Relaxed structures: BaAu

A uniaxial stress strained BaAu along [010]. Positive strain is tensile. The atoms and the rest of the lattice relaxed, so that the only stress is the imposed one.

BaAu (Pnma), relaxed in LDA (SIESTA):
{"group": "Pnma", "cell": {"a": 8.159, "b": 4.793, "c": 6.287}, "sites": [["Au", "4c", 0.0372, 0.25, 0.6293], ["Ba", "4c", 0.1802, 0.25, 0.1314]]}

BaAu (Pnma), -0.75% uniaxial strain along [010], relaxed in r2SCAN (VASP):
{"group": "Pnma", "cell": {"a": 8.386, "b": 4.957, "c": 6.43}, "sites": [["Au", "4c", 0.0386, 0.25, 0.6375], ["Ba", "4c", 0.1849, 0.25, 0.1397]]}

BaAu (Pnma), -0.75% uniaxial strain along [010], relaxed in PBEsol (VASP):
{"group": "Pnma", "cell": {"a": 8.267, "b": 4.844, "c": 6.327}, "sites": [["Au", "4c", 0.0375, 0.25, 0.6309], ["Ba", "4c", 0.1826, 0.25, 0.1355]]}

BaAu (Pnma), -0.75% uniaxial strain along [010], relaxed in LDA (SIESTA):
{"group": "Pnma", "cell": {"a": 8.188, "b": 4.757, "c": 6.306}, "sites": [["Au", "4c", 0.0373, 0.25, 0.6293], ["Ba", "4c", 0.18, 0.25, 0.1313]]}

BaAu (Pnma), +0.75% uniaxial strain along [010], relaxed in r2SCAN (VASP):
{"group": "Pnma", "cell": {"a": 8.323, "b": 5.032, "c": 6.388}, "sites": [["Au", "4c", 0.0384, 0.25, 0.6391], ["Ba", "4c", 0.186, 0.25, 0.1407]]}

BaAu (Pnma), +0.75% uniaxial strain along [010], relaxed in PBEsol (VASP):
{"group": "Pnma", "cell": {"a": 8.204, "b": 4.917, "c": 6.286}, "sites": [["Au", "4c", 0.0373, 0.25, 0.6318], ["Ba", "4c", 0.1834, 0.25, 0.1364]]}

BaAu (Pnma), +0.75% uniaxial strain along [010], relaxed in LDA (SIESTA):
{"group": "Pnma", "cell": {"a": 8.131, "b": 4.829, "c": 6.266}, "sites": [["Au", "4c", 0.0371, 0.25, 0.6295], ["Ba", "4c", 0.1805, 0.25, 0.1319]]}

BaAu (Pnma), +1.5% uniaxial strain along [010], relaxed in r2SCAN (VASP):
{"group": "Pnma", "cell": {"a": 8.29, "b": 5.069, "c": 6.366}, "sites": [["Au", "4c", 0.0383, 0.25, 0.64], ["Ba", "4c", 0.1865, 0.25, 0.1413]]}

BaAu (Pnma), +1.5% uniaxial strain along [010], relaxed in PBEsol (VASP):
{"group": "Pnma", "cell": {"a": 8.173, "b": 4.954, "c": 6.267}, "sites": [["Au", "4c", 0.0372, 0.25, 0.6324], ["Ba", "4c", 0.1838, 0.25, 0.1368]]}

BaAu (Pnma), +1.5% uniaxial strain along [010], relaxed in LDA (SIESTA):
{"group": "Pnma", "cell": {"a": 8.105, "b": 4.865, "c": 6.247}, "sites": [["Au", "4c", 0.0371, 0.25, 0.6297], ["Ba", "4c", 0.1807, 0.25, 0.1323]]}

BaAu (Pnma), +1.5% uniaxial strain along [010], other dimensions held, relaxed in r2SCAN (VASP):
{"group": "Pnma", "cell": {"a": 8.354, "b": 5.069, "c": 6.409}, "sites": [["Au", "4c", 0.0384, 0.25, 0.6388], ["Ba", "4c", 0.1864, 0.25, 0.1411]]}

BaAu (Pnma), +1.5% uniaxial strain along [010], other dimensions held, relaxed in PBEsol (VASP):
{"group": "Pnma", "cell": {"a": 8.236, "b": 4.954, "c": 6.307}, "sites": [["Au", "4c", 0.0371, 0.25, 0.6314], ["Ba", "4c", 0.1838, 0.25, 0.1367]]}

BaAu (Pnma), +1.5% uniaxial strain along [010], other dimensions held, relaxed in LDA (SIESTA):
{"group": "Pnma", "cell": {"a": 8.158, "b": 4.865, "c": 6.287}, "sites": [["Au", "4c", 0.0369, 0.25, 0.6287], ["Ba", "4c", 0.1808, 0.25, 0.1323]]}
